Orthorhombic TaNbCo6 from first principles

The starting structure is a calculated one from the Open Quantum Materials Database.

How was it computed?
We optimised the atoms and lattice with plane-wave r2SCAN in our DFT code, keeping the symmetry. For comparison we relaxed it with the hybrid HSE06 (our DFT code) and PBEsol (our DFT code).

Computing times, on virtual CPUs of a shared AMD EPYC server
Method | k-points | One run
r2SCAN (our DFT code) | 9×7×8 | 3.2 min on 2 CPUs
PBEsol (our DFT code) | 9×7×8 | 1.9 min on 2 CPUs
OFR2 (VASP) | 9×7×8 | not given
r2SCAN (our DFT code, second run) | 9×7×8 | 1.7 min on 2 CPUs
HSE06 (our DFT code) | 7×6×7 | 2.3 min on 12 CPUs
PBEsol+DMFT (w2dynamics) | 8×8×8 | not given
One run is the wall time to compute the 8-atom cell from scratch, at fixed geometry with those k-points, plus any analysis of its bands, orbitals and charges, which differs between methods. DMFT's k-points and times are for primitive cells, which can have fewer atoms, and one run covers its bands and all the iterations of its loop.

r2SCAN tends to overstate a metal's moments. HSE06 tends to make a metal's bands too wide and its moments too large, so a GGA is often nearer to measurement. The density of states is a broadened average over interpolated bands, and can be 20% or more from the value at the Fermi level itself. Bulk TaNbCo6 was computed with parallel spins. At its relaxed geometry under PBEsol, one antiparallel start ends within 15 meV per magnetic atom, so the true order is left open. That test may not hold for r2SCAN, which finds much larger moments.

Where are the atoms?
The crystal is orthorhombic (Pmm2). Its primitive cell in POSCAR format:
TaNbCo6
1.0
4.2063 0 0
0 4.9791 0
0 0 4.6836
Co Nb Ta
6 1 1
Direct
0 0.5 0.9597
0.5 0 0.3386
0 0.2557 0.5073
0 0.7443 0.5073
0.5 0.241 0.7942
0.5 0.759 0.7942
0.5 0.5 0.2739
0 0 0.0291

What does the calculation predict?
Property | r2SCAN | HSE06 | PBEsol
Formation energy (eV/atom) | −0.054 | −0.084 | −0.181
Spin moment per atom (μB) | 0.84 | 1.01 | 0.38
Volume per atom (Å³) | 12.26 | 12.95 | 11.68
Bulk modulus (GPa) | 207 | n/a | 226
Density of states at E_F (states/eV per atom) | 0.71 | 0.42 | 1.26
Shear modulus (GPa) | 86 | n/a | 109

It has no band gap in r2SCAN, and the states at the Fermi level are mainly Co d. It has none in HSE06 either. Dynamical mean-field theory (PBEsol+DMFT in w2dynamics; U = 7.3 eV and J = 0.88 eV on Co d; U = 3 eV and J = 0.48 eV on Nb d) describes the paramagnet at 600 K. Such results depend on U and J. The paramagnet is a Fermi liquid. It has a mass enhancement of 1.7 and no large unscreened d moment.

What is known of its stability?
At 0 K, PBEsol finds no imaginary vibration at the zone centre.